Orthorhombic La2LiAuIn4 from first principles

La2LiAuIn4 was modelled from Sr2PdAuIn4 (Amm2) by replacing Pd by Li, then replacing Sr by La.

Method
r2SCAN: meta-GGA DFT (our DFT code), gave the structure
HSE06: hybrid DFT (our DFT code), relaxed for itself
PBEsol: plane-wave DFT (our DFT code), relaxed for itself
HSEsol+SOC: hybrid DFT (our DFT code), at the r2SCAN geometry

Computing times, on virtual CPUs of a shared AMD EPYC server
Method | k-points | One run
r2SCAN (our DFT code) | 5×8×8 | 1.8 min on 1 CPU
r2SCAN (GPAW) | 5×8×8 | not given
PBEsol (our DFT code) | 5×8×8 | 68 s on 1 CPU
r2SCAN+SOC (our DFT code) | 5×8×8 | 2.5 min on 2 CPUs
HLE17 (VASP) | 5×8×8 | not given
HSEsol+SOC (our DFT code) | 4×7×7 | 4.2 min on 16 CPUs
HSE06 (our DFT code) | 4×7×7 | 76 s on 6 CPUs
One run is the wall time to compute the 8-atom cell from scratch, at fixed geometry with those k-points, plus any analysis of its bands, orbitals and charges, which differs between methods.

HSE06 tends to make a metal's bands too wide and its moments too large, so a GGA is often nearer to measurement. HSEsol+SOC tends to make a metal's bands too wide and its moments too large, so a GGA is often nearer to measurement. HSEsol is HSE06's screened hybrid on PBEsol in place of PBE. The density of states is a broadened average over interpolated bands, and can be 20% or more from the value at the Fermi level itself.

Structure
Orthorhombic, Amm2 (No. 38), with a = 7.348 Å, b = 4.868 Å, c = 11.194 Å
La 2a (0, 0, 0.9696), 2b (1/2, 0, 0.1546)
Li 2a (0, 0, 0.2618)
In 4c (0.197, 0, 0.6893), 4c (0.299, 0, 0.4340)
Au 2b (1/2, 0, 0.8623)

Properties
Property | r2SCAN | HSE06 | PBEsol | HSEsol+SOC
Formation energy (eV/atom) | −0.603 | −0.591 | −0.524 | n/a
Volume per atom (Å³) | 25.02 | 24.96 | 24.09 | n/a
Density of states at E_F (states/eV per atom) | 0.49 | 0.42 | 0.50 | 0.42

It has no band gap in r2SCAN, and the states at the Fermi level are mainly La d and In p. It has none in HSEsol+SOC or HSE06 either. HLE17 in the program VASP disagrees on the density of states at E_F, giving 0.91 states/eV per atom.

Stability
At 0 K, the machine-learned potential PET-OMat-S finds no imaginary vibration in a supercell of 64 atoms.